Computed properties of Pt9Al2Ge (P4/mmm)

Pt9Al2Ge was built from Ni9Al2Ge (P4/mmm; itself made from Ni3Al by substitution) by replacing Ni by Pt.

How was it computed?
The geometry is from PBEsol (420 eV cutoff) under symmetry constraints. Values from the machine-learned potential MACE-MPA-0 follow a separate relaxation.

Computing times, on virtual CPUs of a shared Intel Xeon (Granite Rapids) server
Method | k-points | One run
PBEsol | 9×9×3 | 74 s on 1 CPU
r2SCAN | 9×9×3 | 56 s on 1 CPU
MACE-MPA-0 | n/a | under 1 s on 1 CPU
One run is the wall time to compute the 12-atom cell from scratch, at fixed geometry with those k-points, plus any analysis of its bands, orbitals and charges, which differs between methods.

A machine-learned potential finds that this structure, once disturbed, distorts and gains at least 30 meV per atom. The density of states is a broadened average over interpolated bands, and can be 20% or more from the value at the Fermi level itself.

Where are the atoms?
{"space_group": "P4/mmm (No. 123)", "abc_angstrom": [3.883, 3.883, 11.681], "angles": [90, 90, 90], "sites": [["Al", "2g", 0, 0, 0.1634], ["Pt", "2f", 0, 0.5, 0], ["Pt", "2h", 0.5, 0.5, 0.1654], ["Pt", "4i", 0, 0.5, 0.3297], ["Pt", "1d", 0.5, 0.5, 0.5], ["Ge", "1b", 0, 0, 0.5]]}

What does the calculation predict?
Property | Method and value
Formation energy (eV/atom) | PBEsol gives −0.578, MACE-MPA-0 gives −0.562
Volume per atom (Å³) | PBEsol gives 14.67, MACE-MPA-0 gives 15.21
Bulk modulus (GPa) | MACE-MPA-0 gives 225
Density of states within 0.4 eV of E_F (states/eV per atom) | PBEsol gives 0.46

It has no band gap in PBEsol, and the states at the Fermi level are mainly Pt d.

What is known of its stability?
At 0 K, MACE-MPA-0 finds it unstable, with imaginary vibration in a supercell of 48 atoms (down to 42i cm⁻¹).